Tetragonal Ba6PtSnO2 from first principles

Ba6PtSnO2 was derived from Sr6PbSnO2 (P4/mmm; itself made from Ca3PbO by substitution) by replacing Sr by Ba, then replacing Pb by Pt.

Structure relaxed by LDA in the program VASP. Also run on that structure: SCAN (VASP). Relaxed separately: the machine-learned potential SevenNet-0.

Computing times, on virtual CPUs of a shared server
Method | k-points | One run
LDA (VASP) | 6×6×3 | 2.9 min on 2 CPUs
SCAN (VASP) | 6×6×3 | 11 min on 2 CPUs
HSE06 (VASP) | 3×3×2 | 8.4 min on 6 CPUs
SevenNet-0 | n/a | under 1 s on 1 CPU
One run is the wall time to compute the 10-atom cell from scratch, at fixed geometry with those k-points, plus any analysis of its bands, orbitals and charges, which differs between methods.

A machine-learned potential finds that this structure, once disturbed, distorts and gains at least 54 meV per atom. The density of states is a broadened average over interpolated bands, and can be 20% or more from the value at the Fermi level itself.

data_Ba6PtSnO2
_symmetry_space_group_name_H-M 'P4/mmm'
_symmetry_Int_Tables_number 123
_cell_length_a 5.292
_cell_length_b 5.292
_cell_length_c 10.554
_cell_angle_alpha 90
_cell_angle_beta 90
_cell_angle_gamma 90
loop_
_atom_site_label
_atom_site_fract_x
_atom_site_fract_y
_atom_site_fract_z
O1 0.5 0.5 0.2481
Ba1 0 0.5 0.2386
Ba2 0.5 0.5 0
Ba3 0.5 0.5 0.5
Sn1 0 0 0.5
Pt1 0 0 0

Property | LDA | SevenNet-0 | SCAN
Formation energy (eV/atom) | −1.410 | −1.373 | n/a
Volume per atom (Å³) | 29.55 | 32.98 | n/a
Bulk modulus (GPa) | n/a | 45 | n/a
Density of states at E_F (states/eV per atom) | 0.58 | n/a | 0.50

It has no band gap in LDA, and the states at the Fermi level are mainly Ba d.

At 0 K, SevenNet-0 finds it unstable, with imaginary vibration at the zone centre (down to 36i cm⁻¹).